Relaxed structures: LiRhO2

In LiRhO2, one Li atom in 13 was replaced by Na, Mg or Cd. All runs used one cell of 52 atoms, in which the atoms and the lattice relaxed.

LiRhO2 (R-3m), relaxed in r2SCAN+rVV10:
{"group": "R-3m", "cell": {"a": 3.031, "c": 13.99}, "sites": [["Li", "3a", 0, 0, 0], ["O", "6c", 0, 0, 0.244], ["Rh", "3b", 0, 0, 0.5]]}

Na substituting for Li in LiRhO2 (R-3m), 1 in 13, relaxed in r2SCAN:
{"group": "R-3", "cell": {"a": 10.988, "c": 14.203}, "sites": [["Li", "18f", 0.0216, 0.4332, 0.6668], ["Li", "18f", 0.0492, 0.8709, 0.3341], ["Na", "3a", 0, 0, 0], ["O", "6c", 0, 0, 0.2446], ["O", "18f", 0.0239, 0.4355, 0.4233], ["O", "18f", 0.0248, 0.4357, 0.91], ["O", "18f", 0.0521, 0.8688, 0.0942], ["O", "18f", 0.054, 0.8745, 0.5765], ["Rh", "3b", 0, 0, 0.5], ["Rh", "18f", 0.0269, 0.4355, 0.1653], ["Rh", "18f", 0.0512, 0.8715, 0.8318]]}

Na substituting for Li in LiRhO2 (R-3m), 1 in 13, relaxed in PBEsol:
{"group": "R-3", "cell": {"a": 11.009, "c": 14.032}, "sites": [["Li", "18f", 0.0216, 0.433, 0.6668], ["Li", "18f", 0.0492, 0.8708, 0.3341], ["Na", "3a", 0, 0, 0], ["O", "6c", 0, 0, 0.2442], ["O", "18f", 0.0235, 0.4353, 0.4242], ["O", "18f", 0.0245, 0.4355, 0.9091], ["O", "18f", 0.052, 0.869, 0.0957], ["O", "18f", 0.0542, 0.8745, 0.5753], ["Rh", "3b", 0, 0, 0.5], ["Rh", "18f", 0.0269, 0.4355, 0.1651], ["Rh", "18f", 0.0511, 0.8715, 0.8315]]}

Na substituting for Li in LiRhO2 (R-3m), 1 in 13, relaxed in r2SCAN+rVV10:
{"group": "R-3", "cell": {"a": 10.957, "c": 14.101}, "sites": [["Li", "18f", 0.0221, 0.4337, 0.6668], ["Li", "18f", 0.0497, 0.8711, 0.334], ["Na", "3a", 0, 0, 0], ["O", "6c", 0, 0, 0.2451], ["O", "18f", 0.024, 0.4355, 0.4227], ["O", "18f", 0.0248, 0.4359, 0.9106], ["O", "18f", 0.0522, 0.8686, 0.0935], ["O", "18f", 0.054, 0.8745, 0.5772], ["Rh", "3b", 0, 0, 0.5], ["Rh", "18f", 0.027, 0.4355, 0.1653], ["Rh", "18f", 0.0511, 0.8715, 0.8319]]}

Mg substituting for Li in LiRhO2 (R-3m), 1 in 13, spin-polarized, relaxed in r2SCAN:
{"group": "R-3", "cell": {"a": 10.989, "c": 14.132}, "sites": [["Li", "18f", 0.0174, 0.5884, 0.6671], ["Li", "18f", 0.0509, 0.179, 0.3335], ["Mg", "3a", 0, 0, 0], ["O", "6c", 0, 0, 0.2433], ["O", "18f", 0.0258, 0.5904, 0.9102], ["O", "18f", 0.0261, 0.5896, 0.4233], ["O", "18f", 0.0498, 0.1745, 0.0873], ["O", "18f", 0.0503, 0.179, 0.5766], ["Rh", "3b", 0, 0, 0.5], ["Rh", "18f", 0.0251, 0.589, 0.167], ["Rh", "18f", 0.0515, 0.1803, 0.8326]]}

Mg substituting for Li in LiRhO2 (R-3m), 1 in 13, spin-polarized, relaxed in PBEsol:
{"group": "R-3", "cell": {"a": 11.015, "c": 13.936}, "sites": [["Li", "18f", 0.0177, 0.5889, 0.6671], ["Li", "18f", 0.0513, 0.1791, 0.3333], ["Mg", "3a", 0, 0, 0], ["O", "6c", 0, 0, 0.2426], ["O", "18f", 0.0256, 0.5901, 0.9092], ["O", "18f", 0.026, 0.59, 0.4245], ["O", "18f", 0.0497, 0.1793, 0.5754], ["O", "18f", 0.0501, 0.1754, 0.0884], ["Rh", "3b", 0, 0, 0.5], ["Rh", "18f", 0.0252, 0.5889, 0.1672], ["Rh", "18f", 0.0515, 0.1802, 0.8325]]}

Mg substituting for Li in LiRhO2 (R-3m), 1 in 13, spin-polarized, relaxed in r2SCAN+rVV10:
{"group": "R-3", "cell": {"a": 10.957, "c": 14.04}, "sites": [["Li", "18f", 0.0178, 0.4295, 0.6672], ["Li", "18f", 0.051, 0.8719, 0.3335], ["Mg", "3a", 0, 0, 0], ["O", "6c", 0, 0, 0.2442], ["O", "18f", 0.0257, 0.4354, 0.9108], ["O", "18f", 0.0259, 0.4364, 0.4226], ["O", "18f", 0.0499, 0.8751, 0.0869], ["O", "18f", 0.0504, 0.8714, 0.5772], ["Rh", "3b", 0, 0, 0.5], ["Rh", "18f", 0.0252, 0.4361, 0.1669], ["Rh", "18f", 0.0514, 0.8712, 0.8325]]}

Cd substituting for Li in LiRhO2 (R-3m), 1 in 13, spin-polarized, relaxed in r2SCAN:
{"group": "R-3", "cell": {"a": 11.038, "c": 14.328}, "sites": [["Cd", "3a", 0, 0, 0], ["Li", "18f", 0.0123, 0.5864, 0.6674], ["Li", "18f", 0.0476, 0.1773, 0.3348], ["O", "6c", 0, 0, 0.2457], ["O", "18f", 0.0227, 0.5875, 0.4234], ["O", "18f", 0.0242, 0.5887, 0.9101], ["O", "18f", 0.0517, 0.1825, 0.0961], ["O", "18f", 0.056, 0.179, 0.5763], ["Rh", "3b", 0, 0, 0.5], ["Rh", "18f", 0.0279, 0.5926, 0.1647], ["Rh", "18f", 0.0513, 0.1807, 0.8296]]}

Cd substituting for Li in LiRhO2 (R-3m), 1 in 13, spin-polarized, relaxed in PBEsol:
{"group": "R-3", "cell": {"a": 11.061, "c": 14.133}, "sites": [["Cd", "3a", 0, 0, 0], ["Li", "18f", 0.013, 0.5864, 0.6673], ["Li", "18f", 0.0477, 0.1773, 0.3346], ["O", "6c", 0, 0, 0.245], ["O", "18f", 0.0226, 0.5875, 0.4244], ["O", "18f", 0.0239, 0.5885, 0.909], ["O", "18f", 0.0516, 0.1828, 0.0975], ["O", "18f", 0.0562, 0.1791, 0.5751], ["Rh", "3b", 0, 0, 0.5], ["Rh", "18f", 0.0281, 0.5928, 0.1644], ["Rh", "18f", 0.0512, 0.1805, 0.8296]]}

Cd substituting for Li in LiRhO2 (R-3m), 1 in 13, spin-polarized, relaxed in r2SCAN+rVV10:
{"group": "R-3", "cell": {"a": 11.006, "c": 14.228}, "sites": [["Cd", "3a", 0, 0, 0], ["Li", "18f", 0.0132, 0.5862, 0.6674], ["Li", "18f", 0.0485, 0.1777, 0.3346], ["O", "6c", 0, 0, 0.2463], ["O", "18f", 0.0227, 0.5875, 0.4227], ["O", "18f", 0.0243, 0.5885, 0.9107], ["O", "18f", 0.0518, 0.1831, 0.0954], ["O", "18f", 0.0562, 0.179, 0.577], ["Rh", "3b", 0, 0, 0.5], ["Rh", "18f", 0.0282, 0.5929, 0.1646], ["Rh", "18f", 0.0513, 0.1807, 0.8296]]}
